Relaxed structures: Sc3Ga2N5

Films of Sc3Ga2N5 with (010) faces were cut to different thicknesses. Each has the bulk's composition, and bare surfaces. The in-plane lattice was held at the bulk's, and all atoms relaxed.

Sc3Ga2N5 (Immm), relaxed in HSE06:
{"group": "Immm", "cell": {"a": 3.099, "b": 4.442, "c": 15.413}, "sites": [["Ga", "4i", 0, 0, 0.3999], ["N", "2d", 0, 0.5, 0], ["N", "4j", 0, 0.5, 0.1961], ["N", "4j", 0, 0.5, 0.3996], ["Sc", "2a", 0, 0, 0], ["Sc", "4i", 0, 0, 0.1989]]}

Sc3Ga2N5 (Immm), relaxed in PBEsol:
{"group": "Immm", "cell": {"a": 3.094, "b": 4.44, "c": 15.366}, "sites": [["Ga", "4i", 0, 0, 0.3997], ["N", "2d", 0, 0.5, 0], ["N", "4j", 0, 0.5, 0.1967], ["N", "4j", 0, 0.5, 0.3996], ["Sc", "2a", 0, 0, 0], ["Sc", "4i", 0, 0, 0.1992]]}

Sc3Ga2N5 (Immm), relaxed in r2SCAN:
{"group": "Immm", "cell": {"a": 3.105, "b": 4.457, "c": 15.438}, "sites": [["Ga", "4i", 0, 0, 0.3998], ["N", "2d", 0, 0.5, 0], ["N", "4j", 0, 0.5, 0.1959], ["N", "4j", 0, 0.5, 0.3995], ["Sc", "2a", 0, 0, 0], ["Sc", "4i", 0, 0, 0.199]]}

Sc3Ga2N5 (Immm), relaxed in r2SCAN+D3(BJ):
{"group": "Immm", "cell": {"a": 3.094, "b": 4.438, "c": 15.381}, "sites": [["Ga", "4i", 0, 0, 0.3999], ["N", "2d", 0, 0.5, 0], ["N", "4j", 0, 0.5, 0.1959], ["N", "4j", 0, 0.5, 0.3996], ["Sc", "2a", 0, 0, 0], ["Sc", "4i", 0, 0, 0.1991]]}

The (010) surface of Sc3Ga2N5 (Immm), 4.4 Å film, relaxed in HSE06:
20
Lattice="15.4128 0 0 0 3.0989 0 0 0 15.2203" pbc="T T F"
N 6.109 0 6.281
N 9.304 0 6.281
Sc 7.706 1.549 6.317
Sc 4.547 1.549 6.445
Sc 10.866 1.549 6.445
N 2.951 0 6.637
N 12.462 0 6.637
N 0 0 6.778
Ga 1.519 1.549 6.859
Ga 13.893 1.549 6.859
Ga 6.187 0 8.361
Ga 9.226 0 8.361
N 7.706 1.549 8.442
N 4.756 1.549 8.584
N 10.657 1.549 8.584
Sc 3.16 0 8.776
Sc 12.253 0 8.776
Sc 0 0 8.904
N 1.598 1.549 8.939
N 13.815 1.549 8.939

The (010) surface of Sc3Ga2N5 (Immm), 4.4 Å film, relaxed in PBEsol:
20
Lattice="15.3655 0 0 0 3.094 0 0 0 15.2203" pbc="T T F"
N 6.091 0 6.279
N 9.274 0 6.279
Sc 7.683 1.547 6.32
Sc 4.534 1.547 6.446
Sc 10.831 1.547 6.446
N 2.95 0 6.641
N 12.415 0 6.641
N 0 0 6.773
Ga 1.52 1.547 6.86
Ga 13.845 1.547 6.86
Ga 6.163 0 8.361
Ga 9.203 0 8.361
N 7.683 1.547 8.448
N 4.732 1.547 8.579
N 10.633 1.547 8.579
Sc 3.148 0 8.775
Sc 12.217 0 8.775
Sc 0 0 8.9
N 1.591 1.547 8.942
N 13.774 1.547 8.942

The (010) surface of Sc3Ga2N5 (Immm), 4.4 Å film, relaxed in r2SCAN:
20
Lattice="15.4383 0 0 0 3.1047 0 0 0 15.2203" pbc="T T F"
N 6.117 0 6.275
N 9.321 0 6.275
Sc 7.719 1.552 6.305
Sc 4.553 1.552 6.438
Sc 10.885 1.552 6.438
N 2.951 0 6.641
N 12.488 0 6.641
N 0 0 6.785
Ga 1.523 1.552 6.863
Ga 13.916 1.552 6.863
Ga 6.197 0 8.357
Ga 9.242 0 8.357
N 7.719 1.552 8.435
N 4.769 1.552 8.579
N 10.67 1.552 8.579
Sc 3.166 0 8.783
Sc 12.272 0 8.783
Sc 0 0 8.916
N 1.602 1.552 8.945
N 13.836 1.552 8.945

The (010) surface of Sc3Ga2N5 (Immm), 4.4 Å film, relaxed in r2SCAN+D3(BJ):
20
Lattice="15.3812 0 0 0 3.0936 0 0 0 15.2203" pbc="T T F"
N 6.093 0 6.271
N 9.288 0 6.271
Sc 7.691 1.547 6.298
Sc 4.533 1.547 6.434
Sc 10.848 1.547 6.434
N 2.937 0 6.641
N 12.444 0 6.641
N 0 0 6.787
Ga 1.515 1.547 6.864
Ga 13.866 1.547 6.864
Ga 6.176 0 8.356
Ga 9.206 0 8.356
N 7.691 1.547 8.433
N 4.753 1.547 8.58
N 10.628 1.547 8.58
Sc 3.158 0 8.786
Sc 12.224 0 8.786
Sc 0 0 8.922
N 1.597 1.547 8.949
N 13.784 1.547 8.949

The (010) surface of Sc3Ga2N5 (Immm), 6.7 Å film, relaxed in HSE06:
30
Lattice="15.4128 0 0 0 3.0989 0 0 0 17.4406" pbc="T T F"
N 0 0 6.485
N 2.978 0 6.496
N 12.435 0 6.496
Sc 4.573 1.549 6.532
Sc 10.839 1.549 6.532
N 6.129 0 6.563
N 9.284 0 6.563
Ga 1.517 1.549 6.587
Sc 7.706 1.549 6.632
Ga 13.896 1.549 6.587
Sc 0 0 8.72
Sc 3.026 0 8.72
Ga 6.104 0 8.72
Ga 9.308 0 8.72
Sc 12.387 0 8.72
N 1.522 1.549 8.72
N 4.61 1.549 8.72
N 7.706 1.549 8.72
N 10.803 1.549 8.72
N 13.891 1.549 8.72
Sc 7.706 1.549 10.809
N 2.978 0 10.945
N 6.129 0 10.878
N 9.284 0 10.878
N 12.435 0 10.945
Ga 1.517 1.549 10.853
Sc 4.573 1.549 10.908
Sc 10.839 1.549 10.908
Ga 13.896 1.549 10.853
N 0 0 10.956

The (010) surface of Sc3Ga2N5 (Immm), 6.7 Å film, relaxed in PBEsol:
30
Lattice="15.3655 0 0 0 3.094 0 0 0 17.4406" pbc="T T F"
N 0 0 6.481
N 2.979 0 6.5
N 12.387 0 6.5
Sc 4.561 1.547 6.538
Sc 10.804 1.547 6.538
N 6.113 0 6.561
N 9.253 0 6.561
Ga 1.518 1.547 6.585
Sc 7.683 1.547 6.634
Ga 13.848 1.547 6.585
Sc 0 0 8.72
Sc 3.015 0 8.72
Ga 6.085 0 8.72
Ga 9.28 0 8.72
Sc 12.35 0 8.72
N 1.515 1.547 8.72
N 4.588 1.547 8.72
N 7.683 1.547 8.72
N 10.777 1.547 8.72
N 13.85 1.547 8.72
Sc 7.683 1.547 10.806
N 2.979 0 10.941
N 6.113 0 10.879
N 9.253 0 10.879
N 12.387 0 10.941
Ga 1.518 1.547 10.856
Sc 4.561 1.547 10.902
Sc 10.804 1.547 10.902
Ga 13.848 1.547 10.856
N 0 0 10.96

The (010) surface of Sc3Ga2N5 (Immm), 6.7 Å film, relaxed in r2SCAN:
30
Lattice="15.4383 0 0 0 3.1047 0 0 0 17.4406" pbc="T T F"
N 0 0 6.481
N 2.979 0 6.492
N 12.459 0 6.492
Sc 4.581 1.552 6.524
Sc 10.858 1.552 6.524
N 6.139 0 6.559
N 9.3 0 6.559
Ga 1.52 1.552 6.58
Sc 7.719 1.552 6.626
Ga 13.919 1.552 6.58
Sc 0 0 8.72
Sc 3.03 0 8.72
Ga 6.112 0 8.72
Ga 9.326 0 8.72
Sc 12.408 0 8.72
N 1.525 1.552 8.72
N 4.622 1.552 8.72
N 7.719 1.552 8.72
N 10.817 1.552 8.72
N 13.913 1.552 8.72
Sc 7.719 1.552 10.815
N 2.979 0 10.948
N 6.139 0 10.882
N 9.3 0 10.882
N 12.459 0 10.948
Ga 1.52 1.552 10.86
Sc 4.581 1.552 10.917
Sc 10.858 1.552 10.917
Ga 13.919 1.552 10.86
N 0 0 10.96

The (010) surface of Sc3Ga2N5 (Immm), 6.7 Å film, relaxed in r2SCAN+D3(BJ):
30
Lattice="15.3812 0 0 0 3.0936 0 0 0 17.4406" pbc="T T F"
N 0 0 6.481
N 2.967 0 6.492
N 12.414 0 6.492
Sc 4.563 1.547 6.52
Sc 10.818 1.547 6.52
N 6.116 0 6.555
N 9.265 0 6.555
Ga 1.513 1.547 6.581
Sc 7.691 1.547 6.623
Ga 13.868 1.547 6.581
Sc 0 0 8.72
Sc 3.023 0 8.72
Ga 6.092 0 8.72
Ga 9.29 0 8.72
Sc 12.358 0 8.72
N 1.521 1.547 8.72
N 4.61 1.547 8.72
N 7.691 1.547 8.72
N 10.771 1.547 8.72
N 13.86 1.547 8.72
Sc 7.691 1.547 10.818
N 2.967 0 10.948
N 6.116 0 10.886
N 9.265 0 10.886
N 12.414 0 10.948
Ga 1.513 1.547 10.86
Sc 4.563 1.547 10.92
Sc 10.818 1.547 10.92
Ga 13.868 1.547 10.86
N 0 0 10.96

The (010) surface of Sc3Ga2N5 (Immm), 8.9 Å film, relaxed in HSE06:
40
Lattice="15.4128 0 0 0 3.0989 0 0 0 19.661" pbc="T T F"
N 2.951 0 6.543
N 6.118 0 6.467
N 9.295 0 6.467
N 12.462 0 6.543
Sc 4.543 1.549 6.5
Sc 7.706 1.549 6.515
Sc 10.869 1.549 6.5
N 0 0 6.603
Ga 1.497 1.549 6.683
Ga 13.916 1.549 6.683
Ga 6.129 0 8.586
Ga 9.284 0 8.586
N 7.706 1.549 8.615
N 4.645 1.549 8.661
N 10.768 1.549 8.661
Sc 0 0 8.85
Sc 3.043 0 8.752
Sc 12.37 0 8.752
N 1.538 1.549 8.83
N 13.875 1.549 8.83
N 6.168 0 10.831
N 9.244 0 10.831
Sc 7.706 1.549 10.811
Sc 4.664 1.549 10.909
Sc 10.749 1.549 10.909
N 0 0 11.046
N 3.062 0 11
N 12.351 0 11
Ga 1.577 1.549 11.075
Ga 13.835 1.549 11.075
Ga 6.21 0 12.978
Ga 9.203 0 12.978
Sc 0 0 13.146
N 4.756 1.549 13.118
N 7.706 1.549 13.058
N 10.657 1.549 13.118
Sc 3.163 0 13.161
Sc 12.25 0 13.161
N 1.588 1.549 13.194
N 13.824 1.549 13.194

The (010) surface of Sc3Ga2N5 (Immm), 8.9 Å film, relaxed in PBEsol:
40
Lattice="15.3655 0 0 0 3.094 0 0 0 19.661" pbc="T T F"
N 2.951 0 6.548
N 6.101 0 6.466
N 9.265 0 6.466
N 12.414 0 6.548
Sc 4.531 1.547 6.505
Sc 7.683 1.547 6.518
Sc 10.834 1.547 6.505
N 0 0 6.6
Ga 1.498 1.547 6.683
Ga 13.867 1.547 6.683
Ga 6.109 0 8.588
Ga 9.257 0 8.588
N 7.683 1.547 8.617
N 4.622 1.547 8.661
N 10.743 1.547 8.661
Sc 0 0 8.849
Sc 3.036 0 8.753
Sc 12.33 0 8.753
N 1.532 1.547 8.833
N 13.834 1.547 8.833
N 6.151 0 10.828
N 9.214 0 10.828
Sc 7.683 1.547 10.812
Sc 4.647 1.547 10.908
Sc 10.718 1.547 10.908
N 0 0 11.044
N 3.061 0 11
N 12.305 0 11
Ga 1.574 1.547 11.073
Ga 13.792 1.547 11.073
Ga 6.184 0 12.978
Ga 9.181 0 12.978
Sc 0 0 13.143
N 4.732 1.547 13.113
N 7.683 1.547 13.061
N 10.634 1.547 13.113
Sc 3.151 0 13.156
Sc 12.214 0 13.156
N 1.582 1.547 13.195
N 13.784 1.547 13.195

The (010) surface of Sc3Ga2N5 (Immm), 8.9 Å film, relaxed in r2SCAN:
40
Lattice="15.4383 0 0 0 3.1047 0 0 0 19.661" pbc="T T F"
N 2.951 0 6.537
N 6.127 0 6.457
N 9.312 0 6.457
N 12.487 0 6.537
Sc 4.55 1.552 6.486
Sc 7.719 1.552 6.502
Sc 10.888 1.552 6.486
N 0 0 6.598
Ga 1.499 1.552 6.675
Ga 13.939 1.552 6.675
Ga 6.137 0 8.579
Ga 9.302 0 8.579
N 7.719 1.552 8.607
Sc 3.048 0 8.748
Sc 12.39 0 8.748
N 4.656 1.552 8.655
N 10.782 1.552 8.655
N 1.541 1.552 8.828
N 13.897 1.552 8.828
Sc 0 0 8.851
N 6.178 0 10.833
N 9.26 0 10.833
Sc 7.719 1.552 10.81
Sc 4.671 1.552 10.913
Sc 10.767 1.552 10.913
N 3.063 0 11.006
N 12.375 0 11.006
N 0 0 11.054
Ga 1.582 1.552 11.082
Ga 13.856 1.552 11.082
Ga 6.22 0 12.986
Ga 9.218 0 12.986
N 4.768 1.552 13.124
N 7.719 1.552 13.063
N 10.67 1.552 13.124
Sc 0 0 13.159
Sc 3.169 0 13.175
Sc 12.269 0 13.175
N 1.593 1.552 13.204
N 13.846 1.552 13.204

The (010) surface of Sc3Ga2N5 (Immm), 8.9 Å film, relaxed in r2SCAN+D3(BJ):
40
Lattice="15.3812 0 0 0 3.0936 0 0 0 19.661" pbc="T T F"
N 2.939 0 6.54
N 6.104 0 6.46
N 9.277 0 6.46
N 12.442 0 6.54
Sc 4.532 1.547 6.488
Sc 7.691 1.547 6.503
Sc 10.849 1.547 6.488
N 0 0 6.601
Ga 1.492 1.547 6.679
Ga 13.889 1.547 6.679
Ga 6.116 0 8.583
Ga 9.265 0 8.583
N 7.691 1.547 8.61
Sc 3.039 0 8.75
Sc 12.342 0 8.75
N 4.641 1.547 8.657
N 10.74 1.547 8.657
N 1.535 1.547 8.83
N 13.846 1.547 8.83
Sc 0 0 8.853
N 6.155 0 10.831
N 9.226 0 10.831
Sc 7.691 1.547 10.808
Sc 4.652 1.547 10.911
Sc 10.73 1.547 10.911
N 3.05 0 11.004
N 12.331 0 11.004
N 0 0 11.051
Ga 1.575 1.547 11.078
Ga 13.806 1.547 11.078
Ga 6.198 0 12.982
Ga 9.183 0 12.982
N 4.752 1.547 13.121
N 7.691 1.547 13.06
N 10.63 1.547 13.121
Sc 0 0 13.158
Sc 3.158 0 13.173
Sc 12.223 0 13.173
N 1.587 1.547 13.201
N 13.794 1.547 13.201
